Crystal record: La2Si2O7 (Cmc21)

This crystal was modelled from La2Ti2O7 (Cmc21) by replacing Ti by Si.

Method
We optimised the atoms and lattice with plane-wave PBEsol in VASP, keeping the symmetry. For comparison we relaxed it with the machine-learned potential SevenNet-l3i5.

Computing times, on virtual CPUs of a shared server
Method | k-points | One run
PBEsol (VASP) | 5×4×5 | 3 min on 6 CPUs
SevenNet-l3i5 | n/a | 2 s on 1 CPU
One run is the wall time to compute the 22-atom cell from scratch, at fixed geometry with those k-points, plus any analysis of its bands, orbitals and charges, which differs between methods.

In PBEsol, the conduction edge lies off the points of symmetry and was only roughly located, which at times puts the electron mass 10% or more off.

Properties
Band gap (eV): PBEsol gives 3.55
Formation energy (eV/atom): PBEsol gives −3.174, SevenNet-l3i5 gives −3.023
Volume per atom (Å³): PBEsol gives 11.30, SevenNet-l3i5 gives 11.66
Harmonic-mean electron mass (m_e): PBEsol gives 0.959

In PBEsol the gap is indirect; the valence edge is mainly O p.

Stability
At 0 K, SevenNet-l3i5 finds it unstable, with imaginary vibration at the zone centre (down to 131i cm⁻¹).

Structure
The crystal is orthorhombic, Cmc21 (No. 36), with a = 3.614 Å, b = 24.618 Å, c = 5.590 Å. Its sites are O 4a (0, 0.2140, 0.150), 4a (0, 0.1109, 0.943), 4a (0, 0.6532, 0.297), 4a (0, 0.4458, 0.186), 4a (0, 0.0061, 0.892), 4a (0, 0.0968, 0.448), 4a (0, 0.2006, 0.603); Si 4a (0, 0.1645, 0.358), 4a (0, 0.0648, 0.725); La 4a (0, 0.3021, 0.387), 4a (0, 0.5526, 0.207). Si has 5 O at 1.64 to 1.86 Å.